Relaxed structures: GeN2

A uniaxial stress strained GeN2 along [111]. Positive strain is tensile. The atoms and the rest of the lattice relaxed, so that the only stress is the imposed one.

GeN2 (Pa-3), -1% uniaxial strain along [111], relaxed in HSE06 (VASP):
{"group": "R-3", "cell": {"a": 6.594, "c": 7.985}, "sites": [["Ge", "3b", 0, 0, 0.5], ["Ge", "9d", 0, 0.5, 0.5], ["N", "6c", 0, 0, 0.0901], ["N", "18f", 0.0478, 0.2739, 0.3635]]}

GeN2 (Pa-3), -1% uniaxial strain along [111], relaxed in PBEsol (VASP):
{"group": "R-3", "cell": {"a": 6.633, "c": 8.032}, "sites": [["Ge", "3b", 0, 0, 0.5], ["Ge", "9d", 0, 0.5, 0.5], ["N", "6c", 0, 0, 0.0896], ["N", "18f", 0.0485, 0.2743, 0.3633]]}

GeN2 (Pa-3), -1% uniaxial strain along [111], relaxed in r2SCAN (VASP):
{"group": "R-3", "cell": {"a": 6.632, "c": 8.03}, "sites": [["Ge", "3a", 0, 0, 0], ["Ge", "9e", 0, 0.5, 0], ["N", "6c", 0, 0, 0.4095], ["N", "18f", 0.0473, 0.2737, 0.8636]]}

GeN2 (Pa-3), -2% uniaxial strain along [111], relaxed in HSE06 (VASP):
{"group": "R-3", "cell": {"a": 6.604, "c": 7.904}, "sites": [["Ge", "3a", 0, 0, 0], ["Ge", "9e", 0, 0.5, 0], ["N", "6c", 0, 0, 0.4092], ["N", "18f", 0.0481, 0.2741, 0.8638]]}

GeN2 (Pa-3), -2% uniaxial strain along [111], relaxed in PBEsol (VASP):
{"group": "R-3", "cell": {"a": 6.643, "c": 7.951}, "sites": [["Ge", "3a", 0, 0, 0], ["Ge", "9e", 0, 0.5, 0], ["N", "6c", 0, 0, 0.4097], ["N", "18f", 0.0488, 0.2745, 0.8637]]}

GeN2 (Pa-3), -2% uniaxial strain along [111], relaxed in r2SCAN (VASP):
{"group": "R-3", "cell": {"a": 6.641, "c": 7.949}, "sites": [["Ge", "3b", 0, 0, 0.5], ["Ge", "9d", 0, 0.5, 0.5], ["N", "6c", 0, 0, 0.0912], ["N", "18f", 0.0476, 0.2739, 0.3639]]}

GeN2 (Pa-3), -3% uniaxial strain along [111], relaxed in HSE06 (VASP):
{"group": "R-3", "cell": {"a": 6.615, "c": 7.824}, "sites": [["Ge", "3b", 0, 0, 0.5], ["Ge", "9d", 0, 0.5, 0.5], ["N", "6c", 0, 0, 0.0916], ["N", "18f", 0.0484, 0.2743, 0.3642]]}

GeN2 (Pa-3), -3% uniaxial strain along [111], relaxed in PBEsol (VASP):
{"group": "R-3", "cell": {"a": 6.654, "c": 7.87}, "sites": [["Ge", "3b", 0, 0, 0.5], ["Ge", "9d", 0, 0.5, 0.5], ["N", "6c", 0, 0, 0.0911], ["N", "18f", 0.0492, 0.2747, 0.3641]]}

GeN2 (Pa-3), -3% uniaxial strain along [111], relaxed in r2SCAN (VASP):
{"group": "R-3", "cell": {"a": 6.651, "c": 7.868}, "sites": [["Ge", "3b", 0, 0, 0.5], ["Ge", "9d", 0, 0.5, 0.5], ["N", "6c", 0, 0, 0.0919], ["N", "18f", 0.0479, 0.2741, 0.3643]]}

GeN2 (Pa-3), -3% uniaxial strain along [111], other dimensions held, relaxed in HSE06 (VASP):
{"group": "R-3", "cell": {"a": 6.585, "c": 7.824}, "sites": [["Ge", "3b", 0, 0, 0.5], ["Ge", "9d", 0, 0.5, 0.5], ["N", "6c", 0, 0, 0.0915], ["N", "18f", 0.0481, 0.2742, 0.3641]]}

GeN2 (Pa-3), -3% uniaxial strain along [111], other dimensions held, relaxed in PBEsol (VASP):
{"group": "R-3", "cell": {"a": 6.624, "c": 7.87}, "sites": [["Ge", "3b", 0, 0, 0.5], ["Ge", "9d", 0, 0.5, 0.5], ["N", "6c", 0, 0, 0.0911], ["N", "18f", 0.0488, 0.2745, 0.364]]}

GeN2 (Pa-3), -3% uniaxial strain along [111], other dimensions held, relaxed in r2SCAN (VASP):
{"group": "R-3", "cell": {"a": 6.623, "c": 7.868}, "sites": [["Ge", "3b", 0, 0, 0.5], ["Ge", "9d", 0, 0.5, 0.5], ["N", "6c", 0, 0, 0.0918], ["N", "18f", 0.0476, 0.2739, 0.3643]]}
